Relaxed structures: MgTi2O5

In MgTi2O5, one Ti atom in 12 was replaced by Ca or Co. All runs used one cell of 48 atoms, in which the atoms and the lattice relaxed.

Ca substituting for Ti in MgTi2O5 (Cmcm), 1 in 12, spin-polarized, relaxed in r2SCAN:
48
Lattice="5.6432 -4.9056 -0.0289 -5.6432 -4.9056 -0.0289 0 -0.0599 -10.1262" pbc="T T T"
O 0.003 -6.774 -9.526
Ti -1.863 -6.261 -9.469
Ti 1.881 -6.236 -9.531
O -1.884 -1.868 -9.497
O 1.881 -1.882 -9.483
Ti -0.018 -1.356 -9.44
O -0.001 -9.431 -9.027
O -1.881 -4.526 -8.998
O 1.881 -4.521 -9.014
Mg -0.02 -7.981 -7.675
O 1.881 -7.169 -7.741
O -1.889 -7.076 -7.647
Mg -1.861 -3.075 -7.646
Mg 1.881 -3.053 -7.604
O 0.008 -2.17 -7.618
O 1.881 -4.585 -6.358
O -0.001 -9.37 -6.236
O -1.88 -4.464 -6.207
Ti 1.881 -6.269 -5.999
O -0.015 -6.757 -5.902
O -1.866 -1.851 -5.873
Ti -1.898 -6.231 -5.756
O 1.881 -1.784 -5.787
Ti 0.017 -1.325 -5.728
Ti -0.036 -8.499 -4.461
O 1.881 -8.037 -4.523
O -1.738 -7.83 -4.431
Ti -1.845 -3.593 -4.432
O -0.143 -2.924 -4.402
Ca 1.881 -3.739 -4.266
O 1.881 -5.955 -4.097
O -1.806 -5.338 -3.954
O -0.075 -0.432 -3.925
O 0.025 -7.734 -2.516
Mg -1.841 -6.783 -2.546
O -1.906 -2.828 -2.487
Mg -0.04 -1.877 -2.517
Mg 1.881 -6.927 -2.415
O 1.881 -2.589 -2.31
O 1.881 -5.31 -1.211
O -1.851 -5.359 -1.142
O -0.03 -0.453 -1.113
Ti -0.013 -8.51 -0.716
Ti -1.868 -3.605 -0.687
Ti 1.881 -3.529 -0.694
O -1.856 -7.981 -0.607
O 1.881 -7.979 -0.621
O -0.025 -3.076 -0.579

Ca substituting for Ti in MgTi2O5 (Cmcm), 1 in 12, spin-polarized, relaxed in PBEsol:
48
Lattice="5.6406 -4.8915 -0.0297 -5.6406 -4.8915 -0.0297 0 -0.0616 -10.0996" pbc="T T T"
O 0.002 -6.758 -9.516
Ti -1.867 -6.254 -9.451
Ti 1.88 -6.226 -9.508
O -1.883 -1.866 -9.486
O 1.88 -1.879 -9.475
Ti -0.013 -1.363 -9.421
O 0.001 -9.407 -9.004
O -1.881 -4.515 -8.974
O 1.88 -4.511 -8.987
Mg -0.022 -7.94 -7.658
O 1.88 -7.147 -7.726
O -1.891 -7.044 -7.63
Mg -1.859 -3.049 -7.628
Mg 1.88 -3.027 -7.587
O 0.011 -2.152 -7.6
O 1.88 -4.577 -6.345
O -0.003 -9.346 -6.225
O -1.877 -4.455 -6.195
Ti 1.88 -6.261 -5.979
O -0.015 -6.749 -5.869
O -1.865 -1.858 -5.84
O 1.88 -1.782 -5.764
Ti -1.893 -6.221 -5.74
Ti 0.013 -1.33 -5.71
Ti -0.038 -8.463 -4.457
O 1.88 -8.011 -4.505
O -1.747 -7.809 -4.418
Ti -1.842 -3.571 -4.428
O -0.133 -2.918 -4.389
Ca 1.88 -3.733 -4.263
O 1.88 -5.936 -4.091
O -1.812 -5.318 -3.946
O -0.069 -0.426 -3.916
O 0.022 -7.721 -2.515
Mg -1.843 -6.77 -2.54
O -1.902 -2.83 -2.485
Mg -0.037 -1.879 -2.51
Mg 1.88 -6.913 -2.411
O 1.88 -2.593 -2.309
O 1.88 -5.296 -1.206
O -1.853 -5.339 -1.143
O -0.027 -0.447 -1.113
Ti -0.013 -8.481 -0.703
Ti -1.867 -3.589 -0.674
Ti 1.88 -3.521 -0.685
O -1.857 -7.959 -0.602
O 1.88 -7.961 -0.617
O -0.024 -3.067 -0.572

Co substituting for Ti in MgTi2O5 (Cmcm), 1 in 12, spin-polarized, relaxed in r2SCAN:
48
Lattice="5.5845 -4.8629 0.0024 -5.5845 -4.8629 0.0024 0 0.0049 -10.0154" pbc="T T T"
O 0.01 -6.673 -9.382
Ti 1.861 -6.132 -9.37
O -1.872 -1.81 -9.384
O 1.861 -1.813 -9.399
Ti -1.859 -6.158 -9.335
Ti -0.003 -1.295 -9.337
O 0.011 -9.274 -8.883
O -1.872 -4.411 -8.885
O 1.861 -4.408 -8.877
Mg -0.007 -7.822 -7.514
O -1.857 -6.97 -7.515
O 1.862 -6.97 -7.49
Mg -1.855 -2.959 -7.516
Mg 1.862 -2.959 -7.491
O -0.004 -2.107 -7.517
O -0.004 -9.262 -6.135
O -1.857 -4.399 -6.137
O 1.861 -4.422 -6.121
Ti 1.861 -6.184 -5.72
Ti -1.878 -6.145 -5.673
O 1.861 -1.772 -5.667
Ti 0.017 -1.282 -5.675
O -0.008 -6.67 -5.614
O -1.854 -1.807 -5.616
O -1.884 -7.909 -4.384
O 1.861 -7.88 -4.38
O 0.022 -3.046 -4.387
Ti -0.017 -8.423 -4.336
Ti -1.845 -3.56 -4.338
Co 1.861 -3.604 -4.31
O -1.867 -5.305 -3.876
O 0.005 -0.442 -3.879
O 1.861 -5.291 -3.827
O -0.012 -7.618 -2.503
Mg -1.873 -6.767 -2.514
Mg 1.862 -6.798 -2.49
O -1.85 -2.755 -2.505
O 1.861 -2.736 -2.474
Mg 0.011 -1.904 -2.517
O -1.848 -5.322 -1.131
O 1.861 -5.312 -1.134
O -0.013 -0.459 -1.134
Ti -0.002 -8.446 -0.671
Ti -1.859 -3.583 -0.673
Ti 1.861 -3.549 -0.684
O -1.856 -7.915 -0.606
O 1.861 -7.922 -0.641
O -0.005 -3.052 -0.609

Co substituting for Ti in MgTi2O5 (Cmcm), 1 in 12, spin-polarized, relaxed in PBEsol (doubtful):
48
Lattice="5.5759 -4.8351 0.008 -5.5759 -4.8351 0.008 0 0.0166 -9.9678" pbc="T T T"
O 1.859 -1.789 -9.361
O -0.004 -6.621 -9.331
Ti -1.862 -6.105 -9.31
Ti 1.859 -6.092 -9.28
O -1.855 -1.786 -9.339
Ti 0.004 -1.27 -9.318
O -0.002 -9.204 -8.827
O -1.857 -4.369 -8.835
O 1.859 -4.365 -8.83
Mg 0.002 -7.748 -7.457
O -1.874 -6.904 -7.452
Mg -1.861 -2.913 -7.465
Mg 1.859 -2.929 -7.469
O 0.016 -2.069 -7.46
O 1.859 -6.875 -7.444
O 0.064 -9.22 -6.097
O -1.923 -4.385 -6.105
O 1.859 -4.334 -6.052
O -0.015 -6.628 -5.565
Ti -1.86 -6.122 -5.636
Ti 1.859 -6.114 -5.588
O -1.843 -1.793 -5.573
Ti 0.001 -1.287 -5.644
O 1.859 -1.831 -5.481
O -1.895 -7.916 -4.379
Co 1.859 -3.493 -4.4
O 0.036 -3.081 -4.387
Ti -0.027 -8.388 -4.297
O 1.859 -7.808 -4.334
Ti -1.831 -3.553 -4.305
O 1.859 -5.189 -3.865
O -1.833 -5.283 -3.839
O -0.026 -0.448 -3.847
O -0.005 -7.574 -2.485
Mg -1.884 -6.764 -2.502
Mg 1.859 -6.703 -2.498
O 1.859 -2.774 -2.529
O -1.854 -2.739 -2.493
Mg 0.025 -1.929 -2.51
O -1.871 -5.29 -1.127
O 1.859 -5.294 -1.116
O 0.012 -0.455 -1.135
Ti 0.004 -8.382 -0.654
Ti -1.863 -3.547 -0.662
Ti 1.859 -3.547 -0.714
O -1.858 -7.874 -0.612
O 1.859 -7.869 -0.608
O -0.001 -3.039 -0.62
